Relaxed structures: Ti3Co3Ge2Si

Biaxial strain was applied to Ti3Co3Ge2Si in the (0001) plane. Positive strain is tensile. The atoms and the rest of the lattice relaxed, so that the only stress is the imposed one.

Ti3Co3Ge2Si (P-6), -2% biaxial strain in the (0001) plane, relaxed in PBEsol (VASP):
{"group": "P-6", "cell": {"a": 5.912, "c": 3.8}, "sites": [["Co", "3j", 0.4197, 0.0951, 0], ["Ge", "1c", "1/3", "2/3", 0], ["Ge", "1f", "2/3", "1/3", 0.5], ["Si", "1a", 0, 0, 0], ["Ti", "3k", 0.1081, 0.78, 0.5]]}
